Relaxed structures: ScAlO3

Hydrostatic pressure was applied to ScAlO3. The atoms and the lattice relaxed at each pressure.

ScAlO3 (R32), at 2 GPa, relaxed in PBEsol (VASP):
{"group": "R32", "cell": {"a": 5.055, "c": 13.512}, "sites": [["Al", "6c", 0, 0, 0.397], ["O", "9d", 0, 0.6721, 0], ["O", "9e", 0, 0.2806, 0.5], ["Sc", "6c", 0, 0, 0.1063]]}

ScAlO3 (R32), at 4 GPa, relaxed in PBEsol (VASP):
{"group": "R32", "cell": {"a": 5.042, "c": 13.46}, "sites": [["Al", "6c", 0, 0, 0.397], ["O", "9d", 0, 0.672, 0], ["O", "9e", 0, 0.2805, 0.5], ["Sc", "6c", 0, 0, 0.1064]]}

ScAlO3 (R32), at 8 GPa, relaxed in PBEsol (VASP):
{"group": "R32", "cell": {"a": 5.017, "c": 13.362}, "sites": [["Al", "6c", 0, 0, 0.3968], ["O", "9d", 0, 0.6717, 0], ["O", "9e", 0, 0.2802, 0.5], ["Sc", "6c", 0, 0, 0.1066]]}
